Computed properties of Pd5Au2Te (I4/mmm)

The starting structure is a calculated one from the Alexandria database (agm005963396).

How was it computed?
The geometry is from r2SCAN (our DFT code, 500 eV cutoff) under symmetry constraints. Single-point runs followed with the hybrid HSE06 (our DFT code). Values from PBEsol (our DFT code) follow a separate relaxation.

Computing times, on virtual CPUs of a shared AMD EPYC server
Method | k-points | One run
r2SCAN (our DFT code) | 9×9×9 | 92 s on 1 CPU
r2SCAN (VASP) | 9×9×9 | not given
PBEsol (our DFT code) | 9×9×9 | 63 s on 1 CPU
TASK (VASP) | 9×9×9 | not given
HSE06 (our DFT code) | 9×9×9 | 45 s on 16 CPUs
PBEsol+DMFT (w2dynamics) | 8×8×8 | not given
One run is the wall time to compute the 8-atom cell from scratch, at fixed geometry with those k-points, plus any analysis of its bands, orbitals and charges, which differs between methods. DMFT's k-points and times are for primitive cells, which can have fewer atoms, and one run covers its bands and all the iterations of its loop.

HSE06 tends to make a metal's bands too wide and its moments too large, so a GGA is often nearer to measurement. The density of states is a broadened average over interpolated bands, and can be 20% or more from the value at the Fermi level itself.

Where are the atoms?
The crystal is tetragonal (I4/mmm). Its primitive cell in JSON:
{"lattice_angstrom": [[0.0, -4.1262, 0.0], [-4.1262, 0.0, 0.0], [2.0631, -2.0631, -7.6888]], "species": ["Pd", "Pd", "Pd", "Pd", "Pd", "Te", "Au", "Au"], "fractional": [[0.0, 0.0, 0.0], [0.6237, 0.8763, 0.7526], [0.3763, 0.1237, 0.2474], [0.1237, 0.3763, 0.7526], [0.8763, 0.6237, 0.2474], [0.5, 0.5, 0.0], [0.2493, 0.7507, 0.5013], [0.7507, 0.2493, 0.4987]]}

What does the calculation predict?
Property | Method and value
Formation energy (eV/atom) | r2SCAN gives −0.171, PBEsol gives −0.172
Volume per atom (Å³) | r2SCAN gives 16.36, PBEsol gives 15.91
Bulk modulus (GPa) | PBEsol gives 178
Density of states at E_F (states/eV per atom) | r2SCAN gives 0.60, HSE06 gives 0.44, PBEsol gives 0.67
Shear modulus (GPa) | PBEsol gives 33
Debye temperature from elasticity (K) | PBEsol gives 208

It has no band gap in r2SCAN. It has none in HSE06 either. Dynamical mean-field theory (PBEsol+DMFT in w2dynamics; U = 5.1 eV and J = 0.7 eV on Pd d; a static U of 2 eV on Te p) describes the paramagnet at 600 K. Such results depend on U and J, and some true Mott insulators stay metals. The paramagnet is a Fermi liquid. It has a mass enhancement of 1.0 and no large unscreened d moment.

What is known of its stability?
At 0 K, PBEsol finds no imaginary vibration at the zone centre.